Relaxed structures: MoCo2Pt

Hydrostatic pressure was applied to MoCo2Pt. The atoms and the lattice relaxed at each pressure.

MoCo2Pt (I4/mmm), at 2.5 GPa, spin-polarized, relaxed in PBEsol (VASP):
{"group": "I4/mmm", "cell": {"a": 4.224, "c": 5.595}, "sites": [["Co", "4d", 0, 0.5, 0.25], ["Mo", "2a", 0, 0, 0], ["Pt", "2b", 0, 0, 0.5]]}

MoCo2Pt (I4/mmm), at 5 GPa, spin-polarized, relaxed in PBEsol (VASP):
{"group": "I4/mmm", "cell": {"a": 4.211, "c": 5.579}, "sites": [["Co", "4d", 0, 0.5, 0.25], ["Mo", "2a", 0, 0, 0], ["Pt", "2b", 0, 0, 0.5]]}

MoCo2Pt (I4/mmm), at 7.5 GPa, spin-polarized, relaxed in PBEsol (VASP):
{"group": "I4/mmm", "cell": {"a": 4.199, "c": 5.562}, "sites": [["Co", "4d", 0, 0.5, 0.25], ["Mo", "2a", 0, 0, 0], ["Pt", "2b", 0, 0, 0.5]]}

MoCo2Pt (I4/mmm), at 10 GPa, spin-polarized, relaxed in PBEsol (VASP):
{"group": "I4/mmm", "cell": {"a": 4.188, "c": 5.546}, "sites": [["Co", "4d", 0, 0.5, 0.25], ["Mo", "2a", 0, 0, 0], ["Pt", "2b", 0, 0, 0.5]]}
